Relaxed structures: CoPdHf3Si4

In CoPdHf3Si4, every Pd atom was replaced by Ni, Ru or Ir. Each began in the structure of CoPdHf3Si4, and the atoms and the lattice relaxed within its symmetry.

CoNiHf3Si4 (Cm), relaxed in PBEsol:
{"group": "Cm", "cell": {"a": 9.632, "b": 3.891, "c": 7.463, "beta": 108.88}, "sites": [["Co", "2a", 0.3214, 0, 0.6485], ["Hf", "2a", 0.1274, 0.5, 0.6942], ["Hf", "2a", 0.3731, 0, 0.3079], ["Hf", "2a", 0.4983, 0.5, 0.9962], ["Ni", "2a", 0.1792, 0.5, 0.3501], ["Si", "2a", 0.0886, 0, 0.4104], ["Si", "2a", 0.2173, 0.5, 0.0716], ["Si", "2a", 0.2837, 0, 0.9262], ["Si", "2a", 0.4111, 0.5, 0.5951]]}

CoNiHf3Si4 (Cm), relaxed in HSE06:
{"group": "Cm", "cell": {"a": 9.558, "b": 3.921, "c": 7.539, "beta": 108.45}, "sites": [["Co", "2a", 0.3299, 0, 0.6613], ["Hf", "2a", 0.1292, 0.5, 0.6947], ["Hf", "2a", 0.37, 0, 0.3093], ["Hf", "2a", 0.5, 0.5, 0.9964], ["Ni", "2a", 0.1679, 0.5, 0.3344], ["Si", "2a", 0.0945, 0, 0.4174], ["Si", "2a", 0.221, 0.5, 0.0704], ["Si", "2a", 0.2837, 0, 0.9271], ["Si", "2a", 0.4038, 0.5, 0.5891]]}

CoRuHf3Si4 (Cm), relaxed in PBEsol:
{"group": "Cm", "cell": {"a": 9.896, "b": 3.91, "c": 7.519, "beta": 109.22}, "sites": [["Co", "2a", 0.3098, 0, 0.6331], ["Hf", "2a", 0.0077, 0, 0.0093], ["Hf", "2a", 0.122, 0.5, 0.6949], ["Hf", "2a", 0.3731, 0, 0.3027], ["Ru", "2a", 0.184, 0.5, 0.357], ["Si", "2a", 0.0805, 0, 0.411], ["Si", "2a", 0.2211, 0.5, 0.0669], ["Si", "2a", 0.2892, 0, 0.9205], ["Si", "2a", 0.4127, 0.5, 0.6044]]}

CoRuHf3Si4 (Cm), relaxed in HSE06:
{"group": "Cm", "cell": {"a": 9.962, "b": 3.91, "c": 7.528, "beta": 108.78}, "sites": [["Co", "2a", 0.3078, 0, 0.6314], ["Hf", "2a", 0.008, 0, 0.0097], ["Hf", "2a", 0.1223, 0.5, 0.6955], ["Hf", "2a", 0.3732, 0, 0.303], ["Ru", "2a", 0.1853, 0.5, 0.3591], ["Si", "2a", 0.0823, 0, 0.4101], ["Si", "2a", 0.2203, 0.5, 0.068], ["Si", "2a", 0.2898, 0, 0.92], ["Si", "2a", 0.411, 0.5, 0.6033]]}

CoIrHf3Si4 (Cm), relaxed in PBEsol:
{"group": "Cm", "cell": {"a": 9.511, "b": 3.999, "c": 7.773, "beta": 110.7}, "sites": [["Co", "2a", 0.3465, 0, 0.6892], ["Hf", "2a", 0.002, 0, 0.9887], ["Hf", "2a", 0.1284, 0.5, 0.6926], ["Hf", "2a", 0.3644, 0, 0.3093], ["Ir", "2a", 0.1484, 0.5, 0.3054], ["Si", "2a", 0.108, 0, 0.4423], ["Si", "2a", 0.2292, 0.5, 0.0591], ["Si", "2a", 0.28, 0, 0.93], ["Si", "2a", 0.3931, 0.5, 0.5834]]}

CoIrHf3Si4 (Cm), relaxed in HSE06:
{"group": "Cm", "cell": {"a": 9.571, "b": 3.998, "c": 7.793, "beta": 109.88}, "sites": [["Co", "2a", 0.3471, 0, 0.6913], ["Hf", "2a", 0.0012, 0, 0.9906], ["Hf", "2a", 0.1252, 0.5, 0.6921], ["Hf", "2a", 0.3667, 0, 0.3073], ["Ir", "2a", 0.1502, 0.5, 0.3063], ["Si", "2a", 0.1134, 0, 0.4449], ["Si", "2a", 0.2293, 0.5, 0.0596], ["Si", "2a", 0.2767, 0, 0.9268], ["Si", "2a", 0.3902, 0.5, 0.5811]]}
